Computed properties of OsGeS (Pmn21)

OsGeS was derived from OsPbS (Pmn21; itself made from FeAs2 by substitution) by replacing Pb by Ge.

How was it computed?
VASP relaxed the cell in PBEsol, with PBE PAW potentials (S, Ge_d, Os), a 500 eV cutoff, Gaussian smearing of 0.02 eV. That geometry also served for G0W0@LDA (ABINIT) and the hybrid PBE0@PBE (GPAW). A copy was also relaxed with the machine-learned potential PET-OMAD-S.

Computing times, on virtual CPUs of a shared server
Method | k-points | One run
PBEsol (VASP) | 9×5×4 | not given
PBE0@PBE (GPAW) | 5×3×3 | 65 s on 2 CPUs
G0W0@LDA (ABINIT) | 4×2×2 | not given
PET-OMAD-S | n/a | under 1 s on 1 CPU
One run is the wall time to compute the 6-atom cell from scratch, at fixed geometry with those k-points, plus any analysis of its bands, orbitals and charges, which differs between methods.

The G0W0@LDA k-mesh misses a band edge, which was reached by a step of 0.14 eV along the PBEsol bands. Spin-orbit coupling is left out of the properties listed below, though the crystal holds Os. The formation energy's elemental references include the S8 molecule. In PBEsol, the conduction edge lies off the points of symmetry and was only roughly located, which at times puts the electron mass 10% or more off. In PBEsol, the valence edge lies off the points of symmetry and was only roughly located, which at times puts the hole mass 10% or more off.

What does the calculation predict?
Band gap (eV): PBEsol gives 0.75, G0W0@LDA gives 1.02, PBE0@PBE gives 2.01
Formation energy (eV/atom): PBEsol gives −0.331, PET-OMAD-S gives −0.303
Volume per atom (Å³): PBEsol gives 15.79, PET-OMAD-S gives 15.74
Bulk modulus (GPa): PBEsol gives 180, PET-OMAD-S gives 164
Harmonic-mean electron mass (m_e): PBEsol gives 0.715
Harmonic-mean hole mass (m_e): PBEsol gives 0.92

In PBEsol the gap is indirect; the valence edge is mainly Os d; the conduction edge is mainly Os d.

What is known of its stability?
At 0 K, PBEsol finds no imaginary vibration at the zone centre.

Where are the atoms?
data_OsGeS
_symmetry_space_group_name_H-M 'Pmn21'
_symmetry_Int_Tables_number 31
_cell_length_a 2.953
_cell_length_b 5.32
_cell_length_c 6.032
_cell_angle_alpha 90
_cell_angle_beta 90
_cell_angle_gamma 90
loop_
_atom_site_label
_atom_site_fract_x
_atom_site_fract_y
_atom_site_fract_z
S1 0 0.5804 0.6321
Os1 0 0.722 0.0041
Ge1 0 0.9229 0.3638